Relaxed structures: CdO

One point defect at a time was put into CdO: O vacancy; O interstitial. The perfect cell has 32 atoms. Its lattice was held, and the atoms relaxed.

A neutral O vacancy in CdO (P42/mnm), 32-atom cell, relaxed in r2SCAN:
{"group": "Imm2", "cell": {"a": 8.62, "b": 14.63, "c": 8.62}, "sites": [["Cd", "4c", 0.1752, 0, 0.021], ["Cd", "4c", 0.1857, 0.5, 0.0016], ["Cd", "4d", 0, 0.1106, 0.299], ["Cd", "4d", 0, 0.1233, 0.6827], ["Cd", "4d", 0, 0.3732, 0.3159], ["Cd", "4d", 0, 0.3747, 0.6874], ["Cd", "8e", 0.1872, 0.2503, 0.9999], ["O", "2a", 0, 0, 0.8275], ["O", "2b", 0, 0.5, 0.1818], ["O", "2b", 0, 0.5, 0.8214], ["O", "4d", 0, 0.2453, 0.1827], ["O", "4d", 0, 0.2485, 0.8197], ["O", "8e", 0.176, 0.1243, 0.4908], ["O", "8e", 0.1826, 0.3777, 0.5021]]}

A neutral O vacancy in CdO (P42/mnm), 32-atom cell, relaxed in PBEsol:
{"group": "Imm2", "cell": {"a": 8.617, "b": 14.493, "c": 8.617}, "sites": [["Cd", "4c", 0.1744, 0, 0.0223], ["Cd", "4c", 0.1855, 0.5, 0.0009], ["Cd", "4d", 0, 0.1101, 0.2986], ["Cd", "4d", 0, 0.1231, 0.6824], ["Cd", "4d", 0, 0.3732, 0.3163], ["Cd", "4d", 0, 0.3745, 0.6872], ["Cd", "8e", 0.187, 0.2503, 0.9998], ["O", "2a", 0, 0, 0.8292], ["O", "2b", 0, 0.5, 0.1802], ["O", "2b", 0, 0.5, 0.8223], ["O", "4d", 0, 0.2453, 0.1815], ["O", "4d", 0, 0.2483, 0.8209], ["O", "8e", 0.1744, 0.1243, 0.4904], ["O", "8e", 0.1816, 0.3778, 0.5025]]}

A neutral O vacancy in CdO (P42/mnm), 32-atom cell, relaxed in r2SCAN+D3(BJ)-ATM:
{"group": "Imm2", "cell": {"a": 8.548, "b": 14.721, "c": 8.548}, "sites": [["Cd", "4c", 0.1751, 0, 0.0233], ["Cd", "4c", 0.1868, 0.5, 0.0019], ["Cd", "4d", 0, 0.1104, 0.2971], ["Cd", "4d", 0, 0.1232, 0.6838], ["Cd", "4d", 0, 0.3732, 0.315], ["Cd", "4d", 0, 0.3746, 0.6885], ["Cd", "8e", 0.1886, 0.2503, 0.9999], ["O", "2a", 0, 0, 0.8266], ["O", "2b", 0, 0.5, 0.1831], ["O", "2b", 0, 0.5, 0.8202], ["O", "4d", 0, 0.2454, 0.184], ["O", "4d", 0, 0.2484, 0.8183], ["O", "8e", 0.177, 0.1243, 0.4901], ["O", "8e", 0.1842, 0.3779, 0.5021]]}

A neutral O interstitial in CdO (P42/mnm), 32-atom cell, relaxed in r2SCAN:
33
Lattice="-6.095 6.095 0 6.095 6.095 0 0 6.095 -7.3151" pbc="T T T"
Cd -1.805 7.901 -7.264
Cd 1.817 10.375 -7.29
O 1.901 8.148 -7.23
O -1.814 10.117 -7.247
O 4.043 10.287 -7.23
O 2.073 14.004 -7.246
Cd -1.971 14.158 -7.237
Cd -4.029 10.124 -7.1
O -5.001 11.097 -5.485
O -1.071 13.26 -5.495
O -1.071 7.165 -5.367
Cd 1.152 7.219 -5.436
Cd -1.122 11.037 -5.426
Cd 4.973 11.037 -5.436
O 1.094 11.097 -5.377
Cd 1.152 13.314 -5.426
Cd 2.066 10.124 -3.762
O 2.073 7.909 -3.615
Cd 4.29 7.901 -3.598
O -4.195 8.148 -3.632
Cd -1.971 8.063 -3.624
O 4.281 10.117 -3.615
O -2.052 10.287 -3.632
Cd -4.278 10.375 -3.572
Cd -1.262 5.03 -1.773
O 0.992 5.104 -1.773
O 5.111 7.078 -1.773
Cd -4.911 7.343 -1.773
O -1.166 7.261 -1.773
Cd 1.065 7.358 -1.773
O 0.853 10.246 -1.773
Cd -1.247 11.005 -1.773
O 1.944 11.338 -1.773

A neutral O interstitial in CdO (P42/mnm), 32-atom cell, relaxed in PBEsol:
33
Lattice="-6.0933 6.0933 0 6.0933 6.0933 0 0 6.0933 -7.2467" pbc="T T T"
Cd -1.811 7.904 -7.19
O 1.917 8.146 -7.162
O -1.828 10.112 -7.18
O 4.04 10.269 -7.162
Cd 1.825 10.361 -7.221
O 2.075 14.016 -7.18
Cd -1.963 14.149 -7.175
Cd -4.03 10.125 -7.023
Cd 1.151 7.216 -5.385
Cd -1.122 11.035 -5.375
Cd 4.971 11.035 -5.386
O -5.01 11.103 -5.428
O -1.061 13.248 -5.443
Cd 1.151 13.31 -5.375
O -1.061 7.154 -5.317
O 1.084 11.103 -5.332
Cd 2.063 10.125 -3.738
O 2.075 7.923 -3.58
Cd 4.282 7.905 -3.57
O -4.176 8.146 -3.598
Cd -1.963 8.056 -3.585
O 4.265 10.112 -3.58
O -2.054 10.269 -3.598
Cd -4.268 10.361 -3.539
Cd -1.247 5.021 -1.757
O 0.994 5.101 -1.757
O 5.106 7.08 -1.757
O -1.145 7.239 -1.757
Cd -4.922 7.347 -1.757
Cd 1.073 7.343 -1.757
O 0.839 10.266 -1.757
Cd -1.255 11.014 -1.757
O 1.918 11.346 -1.757

A neutral O interstitial in CdO (P42/mnm), 32-atom cell, relaxed in r2SCAN+D3(BJ)-ATM:
33
Lattice="-6.0445 6.0445 0 6.0445 6.0445 0 0 6.0445 -7.3603" pbc="T T T"
Cd -1.776 7.817 -7.312
O 1.869 8.081 -7.275
O -1.78 10.032 -7.293
O 4.009 10.218 -7.275
Cd 1.784 10.307 -7.336
O 2.055 13.874 -7.292
Cd -1.956 14.042 -7.28
Cd -3.993 10.041 -7.142
Cd 1.148 7.17 -5.469
Cd -1.122 10.938 -5.46
Cd 4.923 10.938 -5.469
O -4.954 11.001 -5.522
O -1.072 13.158 -5.532
Cd 1.148 13.214 -5.46
O -1.072 7.113 -5.396
O 1.091 11.001 -5.407
Cd 2.052 10.041 -3.787
O -4.176 8.081 -3.653
O -2.036 10.218 -3.654
O 2.055 7.829 -3.637
Cd 4.269 7.817 -3.617
Cd -1.956 7.997 -3.649
O 4.264 10.032 -3.636
Cd -4.261 10.307 -3.593
Cd -1.269 4.989 -1.784
O 0.982 5.067 -1.784
O 5.071 7.015 -1.784
O -1.175 7.218 -1.784
Cd -4.854 7.285 -1.784
Cd 1.055 7.318 -1.784
O 0.86 10.136 -1.784
Cd -1.239 10.895 -1.784
O 1.952 11.23 -1.784
